Relaxed structures: ZrTi2N3

One point defect at a time was put into ZrTi2N3: N vacancy (site 2 of 4); Zr vacancy. The perfect cell has 48 atoms. Its lattice was held, and the atoms relaxed.

A neutral N vacancy (site 2 of 4) in ZrTi2N3 (P-3m1), 48-atom cell, relaxed in r2SCAN:
{"group": "P3m1", "cell": {"a": 6.162, "c": 15.094}, "sites": [["N", "1a", 0, 0, 0.6837], ["N", "1b", "1/3", "2/3", 0.3163], ["N", "1b", "1/3", "2/3", 0.8414], ["N", "1c", "2/3", "1/3", 0.0004], ["N", "1c", "2/3", "1/3", 0.5002], ["N", "3d", 0.1659, 0.3318, 0.0009], ["N", "3d", 0.1666, 0.3331, 0.4998], ["N", "3d", 0.3305, 0.1652, 0.3155], ["N", "3d", 0.3329, 0.1665, 0.8414], ["N", "3d", 0.5002, 0.0003, 0.1586], ["N", "3d", 0.5002, 0.0004, 0.6838], ["Ti", "1a", 0, 0, 0.9216], ["Ti", "1b", "1/3", "2/3", 0.0795], ["Ti", "1c", "2/3", "1/3", 0.2389], ["Ti", "1c", "2/3", "1/3", 0.7611], ["Ti", "3d", 0.0027, 0.5014, 0.9214], ["Ti", "3d", 0.1661, 0.3321, 0.7605], ["Ti", "3d", 0.1728, 0.3457, 0.241], ["Ti", "3d", 0.3461, 0.1731, 0.0766], ["Zr", "1a", 0, 0, 0.4081], ["Zr", "1b", "1/3", "2/3", 0.5915], ["Zr", "3d", 0.3325, 0.1663, 0.592], ["Zr", "3d", 0.5005, 0.001, 0.4081]]}

A neutral N vacancy (site 2 of 4) in ZrTi2N3 (P-3m1), 48-atom cell, relaxed in PBEsol:
{"group": "P3m1", "cell": {"a": 6.119, "c": 14.987}, "sites": [["N", "1a", 0, 0, 0.684], ["N", "1b", "1/3", "2/3", 0.3163], ["N", "1b", "1/3", "2/3", 0.8415], ["N", "1c", "2/3", "1/3", 0.0003], ["N", "1c", "2/3", "1/3", 0.5001], ["N", "3d", 0.1658, 0.3316, 0.001], ["N", "3d", 0.1665, 0.3331, 0.4998], ["N", "3d", 0.3304, 0.1652, 0.3152], ["N", "3d", 0.3329, 0.1664, 0.8415], ["N", "3d", 0.5001, 0.0003, 0.6841], ["N", "3d", 0.5002, 0.0003, 0.1584], ["Ti", "1a", 0, 0, 0.9216], ["Ti", "1b", "1/3", "2/3", 0.0797], ["Ti", "1c", "2/3", "1/3", 0.2383], ["Ti", "1c", "2/3", "1/3", 0.7613], ["Ti", "3d", 0.0026, 0.5013, 0.9213], ["Ti", "3d", 0.1661, 0.3322, 0.7607], ["Ti", "3d", 0.1733, 0.3465, 0.2411], ["Ti", "3d", 0.3469, 0.1734, 0.0763], ["Zr", "1a", 0, 0, 0.4081], ["Zr", "1b", "1/3", "2/3", 0.5915], ["Zr", "3d", 0.3327, 0.1663, 0.592], ["Zr", "3d", 0.5004, 0.0009, 0.4081]]}

A neutral Zr vacancy in ZrTi2N3 (P-3m1), 48-atom cell, relaxed in r2SCAN:
{"group": "P3m1", "cell": {"a": 6.162, "c": 15.094}, "sites": [["N", "1a", 0, 0, 0.1602], ["N", "1a", 0, 0, 0.6811], ["N", "1b", "1/3", "2/3", 0.3184], ["N", "1b", "1/3", "2/3", 0.8404], ["N", "1c", "2/3", "1/3", 0.0002], ["N", "1c", "2/3", "1/3", 0.4988], ["N", "3d", 0.0015, 0.5007, 0.1597], ["N", "3d", 0.1671, 0.3343, 0], ["N", "3d", 0.1725, 0.345, 0.5028], ["N", "3d", 0.3337, 0.1668, 0.8407], ["N", "3d", 0.3419, 0.171, 0.3163], ["N", "3d", 0.5017, 0.0035, 0.6811], ["Ti", "1a", 0, 0, 0.9203], ["Ti", "1b", "1/3", "2/3", 0.082], ["Ti", "1c", "2/3", "1/3", 0.2332], ["Ti", "1c", "2/3", "1/3", 0.7595], ["Ti", "3d", 0.0001, 0.5, 0.9203], ["Ti", "3d", 0.1614, 0.3229, 0.2437], ["Ti", "3d", 0.1654, 0.3309, 0.7613], ["Ti", "3d", 0.331, 0.1655, 0.0791], ["Zr", "1b", "1/3", "2/3", 0.5953], ["Zr", "3d", 0.0002, 0.5001, 0.4089], ["Zr", "3d", 0.3289, 0.1645, 0.5866]]}

A neutral Zr vacancy in ZrTi2N3 (P-3m1), 48-atom cell, relaxed in PBEsol:
{"group": "P3m1", "cell": {"a": 6.119, "c": 14.987}, "sites": [["N", "1a", 0, 0, 0.16], ["N", "1a", 0, 0, 0.6815], ["N", "1b", "1/3", "2/3", 0.3179], ["N", "1b", "1/3", "2/3", 0.8406], ["N", "1c", "2/3", "1/3", 0.0001], ["N", "1c", "2/3", "1/3", 0.4988], ["N", "3d", 0.0016, 0.5008, 0.1596], ["N", "3d", 0.1671, 0.3341, 0], ["N", "3d", 0.1717, 0.3433, 0.5022], ["N", "3d", 0.3335, 0.1668, 0.8409], ["N", "3d", 0.3405, 0.1703, 0.3163], ["N", "3d", 0.5016, 0.0031, 0.6817], ["Ti", "1a", 0, 0, 0.9205], ["Ti", "1b", "1/3", "2/3", 0.0816], ["Ti", "1c", "2/3", "1/3", 0.2336], ["Ti", "1c", "2/3", "1/3", 0.7598], ["Ti", "3d", 0.0001, 0.5001, 0.9204], ["Ti", "3d", 0.162, 0.3239, 0.2431], ["Ti", "3d", 0.1658, 0.3316, 0.7613], ["Ti", "3d", 0.3314, 0.1657, 0.0792], ["Zr", "1b", "1/3", "2/3", 0.5949], ["Zr", "3d", 0.0003, 0.5001, 0.409], ["Zr", "3d", 0.3296, 0.1648, 0.587]]}
